Relaxed structures: GeHf5N8

One point defect at a time was put into GeHf5N8: N vacancy (site 8 of 8); Hf interstitial. The perfect cell has 28 atoms. Its lattice was held, and the atoms relaxed.

A neutral N vacancy (site 8 of 8) in GeHf5N8 (Pm), 28-atom cell, spin-polarized, relaxed in PBEsol (VASP):
27
Lattice="0 6.9399 0 3.8846 0 -6.9649 -8.4699 -3.4699 -0.4034" pbc="T T T"
Hf 1.536 1.703 -6.229
Hf 1.536 5.237 -6.229
Hf -2.154 -1.736 -5.221
Hf -2.154 1.736 -5.221
N -0.121 1.725 -5.172
N -0.121 5.215 -5.172
N -5.88 -1.726 -4.893
N -5.88 1.726 -4.893
N -3.059 3.47 -4.558
N -3.069 0 -4.509
Hf -5.135 0 -4.057
Hf -5.108 3.47 -4.089
Hf 0.532 1.732 -3.216
Hf 0.532 5.208 -3.216
N -1.485 1.729 -2.725
N -1.485 5.211 -2.725
Hf -2.494 0 -2.351
N 1.337 0 -2.434
N 1.349 3.47 -2.431
N -4.51 3.47 -2.15
Hf -2.48 3.47 -2.236
N -4.491 0 -2.098
Ge -6.091 0 -1.161
Ge -6.09 3.47 -1.179
N -6.363 -1.735 -0.311
N -6.363 1.735 -0.311
N -2.177 3.47 -0.191

A neutral Hf interstitial in GeHf5N8 (Pm), 28-atom cell, relaxed in PBEsol (VASP):
29
Lattice="0 6.9399 0 3.8846 0 -6.9649 -8.4699 -3.4699 -0.4034" pbc="T T T"
N -2.955 -1.88 -7.195
N -2.955 1.88 -7.195
Hf 1.641 1.808 -6.216
Hf 1.641 5.132 -6.216
N -0.162 1.871 -5.317
N -0.162 5.069 -5.317
Hf -2.231 -1.774 -5.173
Hf -2.231 1.774 -5.173
N -5.945 -1.756 -4.79
N -5.945 1.756 -4.79
N -3.211 0 -4.733
N -3.201 3.47 -4.418
Hf -5.2 0 -3.975
Hf -5.224 3.47 -3.901
Hf 0.462 1.759 -3.33
Hf 0.462 5.181 -3.33
N -1.572 1.757 -2.912
N -1.572 5.183 -2.912
N 1.17 0 -2.45
N 1.134 3.47 -2.378
Hf -2.434 0 -2.322
Hf -2.56 3.47 -2.253
N -4.44 0 -2.143
N -4.621 3.47 -1.893
Ge -6.386 3.47 -1.15
Hf -7.672 0 -0.749
Ge -4.528 0 -0.297
N -1.378 3.47 -0.258
N -2.303 0 -0.189
